Relaxed structures: Ga2NAs

Films of Ga2NAs with (11-20) faces were cut to different thicknesses. Each has the bulk's composition, and bare surfaces. Indices refer to the conventional cell of the ordered crystal (R3m). The in-plane lattice was held at the bulk's, and all atoms relaxed.

The (11-20) surface of Ga2NAs (R3m), 5.5 Å film, relaxed in PBE (VASP):
12
Lattice="6.4444 0.0001 0 -2.0507 5.9531 0 0 0 16.6353" pbc="T T F"
As -1.044 5.315 6.022
Ga 5.083 2.982 6.628
N 3.413 2.107 6.752
Ga 3.225 0.205 6.905
As 0.194 2.173 8.318
Ga 2.499 2.992 8.318
N 2.34 5.124 8.318
Ga 4.295 5.702 8.318
Ga 3.225 0.205 9.731
N 3.413 2.107 9.884
Ga 5.083 2.982 10.007
As -1.044 5.315 10.613
